Relaxed structures: MgZnO2

Films of MgZnO2 with (010) faces were cut to different thicknesses. Each has the bulk's composition, and bare surfaces. Indices refer to the conventional cell of the ordered crystal (C2/m). On the cubic axes of the simpler crystal in which Mg and Zn aren't told apart, (010) is of the type {110}. The in-plane lattice was held at the bulk's, and all atoms relaxed.

The (010) surface of MgZnO2 (C2/m), 4.5 Å film, relaxed in PBEsol:
24
Lattice="5.1832 0 0 -1.7263 9.8003 0 0 0 16.0018" pbc="T T F"
O 0.712 2.376 6.532
O -0.863 4.9 6.534
O 2.744 7.424 6.532
O 2.592 0 6.571
Zn 4.28 1.189 6.567
Mg 2.647 3.69 6.61
Mg 0.81 6.11 6.61
Zn -0.823 8.611 6.567
O 0 0 8.001
Mg 1.653 1.209 8.001
O 3.294 2.435 8.001
Zn -0.033 3.627 8.001
O 1.728 4.9 8.001
Zn 3.49 6.174 8.001
O 0.163 7.365 8.001
Mg 1.804 8.591 8.001
O 2.592 0 9.431
Zn 4.28 1.189 9.435
Mg 2.647 3.69 9.392
Mg 0.81 6.11 9.392
Zn -0.823 8.611 9.435
O 0.712 2.376 9.47
O -0.863 4.9 9.467
O 2.744 7.424 9.47

The (010) surface of MgZnO2 (C2/m), 6.0 Å film, relaxed in PBEsol:
32
Lattice="5.1832 0 0 -1.7263 9.8003 0 0 0 17.5027" pbc="T T F"
O -0.863 4.9 6.389
O 0.792 2.348 6.546
O 2.665 7.453 6.546
Mg 2.59 3.629 6.574
Mg 0.867 6.171 6.574
O 2.592 0 6.669
Zn 4.305 1.172 6.711
Zn -0.848 8.628 6.711
Zn -0.034 3.678 7.749
Zn 3.491 6.123 7.749
O 1.728 4.9 7.838
O 3.377 2.469 7.95
O 0.08 7.331 7.95
Mg 1.695 1.222 7.981
Mg 1.762 8.579 7.981
O 0 0 8.12
O -0.863 4.9 9.382
Mg 2.625 3.679 9.521
Mg 0.832 6.122 9.521
O 0.943 2.431 9.553
O 2.514 7.369 9.553
O 2.592 0 9.664
Zn 4.354 1.223 9.753
Zn -0.898 8.578 9.753
Zn 0.015 3.728 10.792
O 1.728 4.9 10.833
Zn 3.442 6.072 10.792
Mg 1.73 1.271 10.929
Mg 1.727 8.529 10.929
O 3.528 2.553 10.956
O -0.071 7.248 10.956
O 0 0 11.114

The (010) surface of MgZnO2 (C2/m), 7.5 Å film, relaxed in PBEsol:
40
Lattice="5.1832 0 0 -1.7263 9.8003 0 0 0 19.0036" pbc="T T F"
O 0.774 2.386 6.544
O -0.863 4.9 6.512
O 2.683 7.415 6.544
O 2.592 0 6.586
Zn 4.306 1.197 6.613
Mg 2.614 3.665 6.624
Mg 0.843 6.136 6.624
Zn -0.849 8.603 6.613
Zn -0.023 3.656 7.902
O 1.728 4.9 7.948
Zn 3.48 6.144 7.902
O 0 0 8.016
Mg 1.688 1.205 7.959
O 3.358 2.449 7.987
O 0.099 7.352 7.987
Mg 1.769 8.596 7.959
O 2.592 0 9.502
Zn 4.299 1.267 9.502
O 0.854 2.441 9.502
Mg 2.586 3.701 9.502
O -0.863 4.9 9.502
Mg 0.871 6.099 9.502
O 2.603 7.359 9.502
Zn -0.842 8.533 9.502
O 0 0 10.988
Mg 1.688 1.205 11.044
O 3.358 2.449 11.017
O 0.099 7.352 11.017
Mg 1.769 8.596 11.044
Zn -0.023 3.656 11.102
O 1.728 4.9 11.056
Zn 3.48 6.144 11.102
O 2.592 0 12.417
Zn 4.306 1.197 12.391
Mg 2.614 3.665 12.38
Mg 0.843 6.136 12.38
Zn -0.849 8.603 12.391
O 0.774 2.386 12.46
O -0.863 4.9 12.491
O 2.683 7.415 12.46
